Computed properties of Ta2W3Ga (Cmmm)

This crystal was derived from V5Sn (Cmmm) by replacing 60% of the V by W in an ordered pattern, then replacing V by Ta, then replacing Sn by Ga.

The geometry is from r2SCAN (VASP, 500 eV cutoff) under symmetry constraints. Values from the machine-learned potential PET-OMAD-S and BEEF-vdW (VASP) follow a separate relaxation.

Computing times, on virtual CPUs of a shared Intel Xeon server
Method | k-points | One run
r2SCAN (VASP) | 9×9×11 | 3.9 min on 4 CPUs
BEEF-vdW (VASP) | 9×9×11 | 2.7 min on 4 CPUs
PET-OMAD-S | n/a | under 1 s on 1 CPU
One run is the wall time to compute the 6-atom cell from scratch, at fixed geometry with those k-points, plus any analysis of its bands, orbitals and charges, which differs between methods.

BEEF-vdW is a GGA with nonlocal correlation for dispersion forces, fitted with surface chemistry in mind. The density of states is a broadened average over interpolated bands, and can be 20% or more from the value at the Fermi level itself.

The crystal is orthorhombic (Cmmm). Its primitive cell in JSON:
{"lattice_angstrom": [[2.2125, -6.6497, 0.0], [2.2125, 6.6497, 0.0], [0.0, 0.0, 3.3325]], "species": ["W", "W", "W", "Ta", "Ta", "Ga"], "fractional": [[0.0, 0.0, 0.0], [0.6657, 0.3343, 0.0], [0.3343, 0.6657, 0.0], [0.838, 0.162, 0.5], [0.162, 0.838, 0.5], [0.5, 0.5, 0.5]]}

Property | r2SCAN | PET-OMAD-S | BEEF-vdW
Formation energy (eV/atom) | 0.043 | 0.077 | 0.067
Volume per atom (Å³) | 16.34 | 16.04 | 16.63
Density of states at E_F (states/eV per atom) | 0.58 | n/a | 0.65

It has no band gap in r2SCAN, and the states at the Fermi level are mainly W d.

At 0 K, PET-OMAD-S finds almost no stiffness against one strain. In r2SCAN it is unstable against its elements.